Relaxed structures: TiMnFeAl

In TiMnFeAl, one Al atom in 8 was replaced by Cd, Sn or Pb. All runs used one cell of 32 atoms, in which the atoms and the lattice relaxed.

TiMnFeAl (F-43m), spin-polarized, relaxed in r2SCAN+rVV10 (doubtful):
{"group": "F-43m", "cell": {"a": 6.017}, "sites": [["Al", "4b", 0, 0, 0.5], ["Fe", "4c", 0.25, 0.25, 0.25], ["Mn", "4d", 0.25, 0.25, 0.75], ["Ti", "4a", 0, 0, 0]]}

Cd substituting for Al in TiMnFeAl (F-43m), 1 in 8, spin-polarized, relaxed in r2SCAN (doubtful):
{"group": "F-43m", "cell": {"a": 12.144}, "sites": [["Al", "4c", 0.25, 0.25, 0.25], ["Al", "24f", 0, 0, 0.2496], ["Cd", "4d", 0.25, 0.25, 0.75], ["Fe", "16e", 0.1218, 0.1218, 0.8782], ["Fe", "16e", 0.1253, 0.1253, 0.3747], ["Mn", "16e", 0.1224, 0.1224, 0.6224], ["Mn", "16e", 0.1247, 0.1247, 0.1247], ["Ti", "4a", 0, 0, 0], ["Ti", "4b", 0, 0, 0.5], ["Ti", "24g", 0.0014, 0.25, 0.25]]}

Cd substituting for Al in TiMnFeAl (F-43m), 1 in 8, spin-polarized, relaxed in PBEsol:
{"group": "F-43m", "cell": {"a": 11.693}, "sites": [["Al", "4c", 0.25, 0.25, 0.25], ["Al", "24f", 0, 0, 0.2494], ["Cd", "4d", 0.25, 0.25, 0.75], ["Fe", "16e", 0.1212, 0.1212, 0.8788], ["Fe", "16e", 0.1244, 0.1244, 0.3756], ["Mn", "16e", 0.1221, 0.1221, 0.6221], ["Mn", "16e", 0.1246, 0.1246, 0.1246], ["Ti", "4a", 0, 0, 0], ["Ti", "4b", 0, 0, 0.5], ["Ti", "24g", 0.0016, 0.25, 0.25]]}

Cd substituting for Al in TiMnFeAl (F-43m), 1 in 8, spin-polarized, relaxed in r2SCAN+rVV10 (doubtful):
{"group": "F-43m", "cell": {"a": 12.099}, "sites": [["Al", "4c", 0.25, 0.25, 0.25], ["Al", "24f", 0, 0, 0.2496], ["Cd", "4d", 0.25, 0.25, 0.75], ["Fe", "16e", 0.1218, 0.1218, 0.8782], ["Fe", "16e", 0.1253, 0.1253, 0.3747], ["Mn", "16e", 0.1224, 0.1224, 0.6224], ["Mn", "16e", 0.1247, 0.1247, 0.1247], ["Ti", "4a", 0, 0, 0], ["Ti", "4b", 0, 0, 0.5], ["Ti", "24g", 0.0013, 0.25, 0.25]]}

Sn substituting for Al in TiMnFeAl (F-43m), 1 in 8, spin-polarized, relaxed in r2SCAN (doubtful):
{"group": "F-43m", "cell": {"a": 12.147}, "sites": [["Al", "4c", 0.25, 0.25, 0.25], ["Al", "24f", 0, 0, 0.249], ["Fe", "16e", 0.1222, 0.1222, 0.8778], ["Fe", "16e", 0.1252, 0.1252, 0.3748], ["Mn", "16e", 0.1213, 0.1213, 0.6213], ["Mn", "16e", 0.125, 0.125, 0.125], ["Sn", "4d", 0.25, 0.25, 0.75], ["Ti", "4a", 0, 0, 0], ["Ti", "4b", 0, 0, 0.5], ["Ti", "24g", 0.0013, 0.25, 0.25]]}

Sn substituting for Al in TiMnFeAl (F-43m), 1 in 8, spin-polarized, relaxed in PBEsol:
{"group": "F-43m", "cell": {"a": 11.682}, "sites": [["Al", "4c", 0.25, 0.25, 0.25], ["Al", "24f", 0, 0, 0.25], ["Fe", "16e", 0.122, 0.122, 0.878], ["Fe", "16e", 0.1248, 0.1248, 0.3752], ["Mn", "16e", 0.122, 0.122, 0.622], ["Mn", "16e", 0.1248, 0.1248, 0.1248], ["Sn", "4d", 0.25, 0.25, 0.75], ["Ti", "4a", 0, 0, 0], ["Ti", "4b", 0, 0, 0.5], ["Ti", "24g", 0.0018, 0.25, 0.25]]}

Sn substituting for Al in TiMnFeAl (F-43m), 1 in 8, spin-polarized, relaxed in r2SCAN+rVV10 (doubtful):
{"group": "F-43m", "cell": {"a": 12.106}, "sites": [["Al", "4c", 0.25, 0.25, 0.25], ["Al", "24f", 0, 0, 0.2492], ["Fe", "16e", 0.1222, 0.1222, 0.8778], ["Fe", "16e", 0.1252, 0.1252, 0.3748], ["Mn", "16e", 0.1213, 0.1213, 0.6213], ["Mn", "16e", 0.125, 0.125, 0.125], ["Sn", "4d", 0.25, 0.25, 0.75], ["Ti", "4a", 0, 0, 0], ["Ti", "4b", 0, 0, 0.5], ["Ti", "24g", 0.0012, 0.25, 0.25]]}

Pb substituting for Al in TiMnFeAl (F-43m), 1 in 8, spin-polarized, relaxed in r2SCAN (doubtful):
{"group": "F-43m", "cell": {"a": 12.181}, "sites": [["Al", "4c", 0.25, 0.25, 0.25], ["Al", "24f", 0, 0, 0.2488], ["Fe", "16e", 0.1208, 0.1208, 0.8792], ["Fe", "16e", 0.1253, 0.1253, 0.3747], ["Mn", "16e", 0.12, 0.12, 0.62], ["Mn", "16e", 0.1249, 0.1249, 0.1249], ["Pb", "4d", 0.25, 0.25, 0.75], ["Ti", "4a", 0, 0, 0], ["Ti", "4b", 0, 0, 0.5], ["Ti", "24g", 0.002, 0.25, 0.25]]}

Pb substituting for Al in TiMnFeAl (F-43m), 1 in 8, spin-polarized, relaxed in PBEsol:
{"group": "F-43m", "cell": {"a": 11.707}, "sites": [["Al", "4c", 0.25, 0.25, 0.25], ["Al", "24f", 0, 0, 0.2498], ["Fe", "16e", 0.1207, 0.1207, 0.8793], ["Fe", "16e", 0.1245, 0.1245, 0.3755], ["Mn", "16e", 0.1208, 0.1208, 0.6208], ["Mn", "16e", 0.1247, 0.1247, 0.1247], ["Pb", "4d", 0.25, 0.25, 0.75], ["Ti", "4a", 0, 0, 0], ["Ti", "4b", 0, 0, 0.5], ["Ti", "24g", 0.0028, 0.25, 0.25]]}

Pb substituting for Al in TiMnFeAl (F-43m), 1 in 8, spin-polarized, relaxed in r2SCAN+rVV10 (doubtful):
{"group": "F-43m", "cell": {"a": 12.138}, "sites": [["Al", "4c", 0.25, 0.25, 0.25], ["Al", "24f", 0, 0, 0.249], ["Fe", "16e", 0.1208, 0.1208, 0.8792], ["Fe", "16e", 0.1253, 0.1253, 0.3747], ["Mn", "16e", 0.1201, 0.1201, 0.6201], ["Mn", "16e", 0.1249, 0.1249, 0.1249], ["Pb", "4d", 0.25, 0.25, 0.75], ["Ti", "4a", 0, 0, 0], ["Ti", "4b", 0, 0, 0.5], ["Ti", "24g", 0.0019, 0.25, 0.25]]}
